Relaxed structures: LaRh3B

In LaRh3B, one B atom in 8 was replaced by C, N or P. All runs used one cell of 40 atoms, in which the atoms and the lattice relaxed.

LaRh3B (Pm-3m), relaxed in r2SCAN:
{"group": "Pm-3m", "cell": {"a": 4.258}, "sites": [["B", "1b", 0.5, 0.5, 0.5], ["La", "1a", 0, 0, 0], ["Rh", "3c", 0, 0.5, 0.5]]}

C substituting for B in LaRh3B (Pm-3m), 1 in 8, relaxed in r2SCAN:
{"group": "Pm-3m", "cell": {"a": 8.509}, "sites": [["B", "1b", 0.5, 0.5, 0.5], ["B", "3c", 0, 0.5, 0.5], ["B", "3d", 0, 0, 0.5], ["C", "1a", 0, 0, 0], ["La", "8g", 0.251, 0.251, 0.251], ["Rh", "6e", 0, 0, 0.2456], ["Rh", "6f", 0.2499, 0.5, 0.5], ["Rh", "12h", 0, 0.2494, 0.5]]}

C substituting for B in LaRh3B (Pm-3m), 1 in 8, relaxed in PBEsol:
{"group": "Pm-3m", "cell": {"a": 8.44}, "sites": [["B", "1b", 0.5, 0.5, 0.5], ["B", "3c", 0, 0.5, 0.5], ["B", "3d", 0, 0, 0.5], ["C", "1a", 0, 0, 0], ["La", "8g", 0.251, 0.251, 0.251], ["Rh", "6e", 0, 0, 0.2454], ["Rh", "6f", 0.2499, 0.5, 0.5], ["Rh", "12h", 0, 0.2494, 0.5]]}

N substituting for B in LaRh3B (Pm-3m), 1 in 8, relaxed in r2SCAN:
{"group": "Pm-3m", "cell": {"a": 8.511}, "sites": [["B", "1b", 0.5, 0.5, 0.5], ["B", "3c", 0, 0.5, 0.5], ["B", "3d", 0, 0, 0.5], ["La", "8g", 0.2519, 0.2519, 0.2519], ["N", "1a", 0, 0, 0], ["Rh", "6e", 0, 0, 0.2465], ["Rh", "6f", 0.2502, 0.5, 0.5], ["Rh", "12h", 0, 0.2498, 0.5]]}

N substituting for B in LaRh3B (Pm-3m), 1 in 8, relaxed in PBEsol:
{"group": "Pm-3m", "cell": {"a": 8.441}, "sites": [["B", "1b", 0.5, 0.5, 0.5], ["B", "3c", 0, 0.5, 0.5], ["B", "3d", 0, 0, 0.5], ["La", "8g", 0.2519, 0.2519, 0.2519], ["N", "1a", 0, 0, 0], ["Rh", "6e", 0, 0, 0.2458], ["Rh", "6f", 0.2501, 0.5, 0.5], ["Rh", "12h", 0, 0.2497, 0.5]]}

P substituting for B in LaRh3B (Pm-3m), 1 in 8, relaxed in r2SCAN:
{"group": "Pm-3m", "cell": {"a": 8.571}, "sites": [["B", "1b", 0.5, 0.5, 0.5], ["B", "3c", 0, 0.5, 0.5], ["B", "3d", 0, 0, 0.5], ["La", "8g", 0.2525, 0.2525, 0.2525], ["P", "1a", 0, 0, 0], ["Rh", "6e", 0, 0, 0.261], ["Rh", "6f", 0.2505, 0.5, 0.5], ["Rh", "12h", 0, 0.2512, 0.5]]}

P substituting for B in LaRh3B (Pm-3m), 1 in 8, relaxed in PBEsol:
{"group": "Pm-3m", "cell": {"a": 8.503}, "sites": [["B", "1b", 0.5, 0.5, 0.5], ["B", "3c", 0, 0.5, 0.5], ["B", "3d", 0, 0, 0.5], ["La", "8g", 0.2524, 0.2524, 0.2524], ["P", "1a", 0, 0, 0], ["Rh", "6e", 0, 0, 0.2608], ["Rh", "6f", 0.2504, 0.5, 0.5], ["Rh", "12h", 0, 0.251, 0.5]]}
